Relaxed structures: PbTiO3

In PbTiO3, a fraction x of the Pb atoms was replaced by Sn. Every composition used one cell of 10 atoms with 2 of these sites, and the atoms and the lattice relaxed.

PbTiO3 (P4mm), relaxed in r2SCAN (VASP):
{"group": "P4mm", "cell": {"a": 3.869, "c": 4.355}, "sites": [["O", "1b", 0.5, 0.5, 0.124], ["O", "2c", 0, 0.5, 0.622], ["Pb", "1a", 0, 0, 0.9847], ["Ti", "1b", 0.5, 0.5, 0.5284]]}

PbTiO3 (P4mm), relaxed in WC (GPAW):
{"group": "P4mm", "cell": {"a": 3.873, "c": 4.218}, "sites": [["O", "1b", 0.5, 0.5, 0.114], ["O", "2c", 0, 0.5, 0.6198], ["Pb", "1a", 0, 0, 0.9935], ["Ti", "1b", 0.5, 0.5, 0.534]]}

SnPbTi2O6 (I4mm), relaxed in r2SCAN (VASP):
{"group": "I4mm", "cell": {"a": 5.416, "c": 9.059}, "sites": [["O", "4b", 0, 0.5, 0.4316], ["O", "8c", 0.2459, 0.2459, 0.1833], ["Pb", "2a", 0, 0, 0.5096], ["Sn", "2a", 0, 0, 0.0324], ["Ti", "4b", 0, 0.5, 0.2402]]}

SnPbTi2O6 (I4mm), relaxed in WC (GPAW):
{"group": "I4mm", "cell": {"a": 5.404, "c": 8.879}, "sites": [["O", "4b", 0, 0.5, 0.4352], ["O", "8c", 0.2463, 0.2463, 0.1836], ["Pb", "2a", 0, 0, 0.5078], ["Sn", "2a", 0, 0, 0.028], ["Ti", "4b", 0, 0.5, 0.2392]]}

SnPbTi2O6 (I4mm), relaxed in mBEEF (VASP) (doubtful: it relaxed to a cell whose proportions differ from the given one's by over 8%):
{"group": "I4mm", "cell": {"a": 5.362, "c": 9.771}, "sites": [["O", "4b", 0, 0.5, 0.4172], ["O", "8c", 0.2466, 0.2466, 0.1825], ["Pb", "2a", 0, 0, 0.5208], ["Sn", "2a", 0, 0, 0.0468], ["Ti", "4b", 0, 0.5, 0.2433]]}

SnTiO3 (P4mm), relaxed in r2SCAN (VASP):
{"group": "P4mm", "cell": {"a": 3.812, "c": 4.548}, "sites": [["O", "1b", 0.5, 0.5, 0.1382], ["O", "2c", 0, 0.5, 0.6415], ["Sn", "1a", 0, 0, 0.9436], ["Ti", "1b", 0.5, 0.5, 0.5164]]}
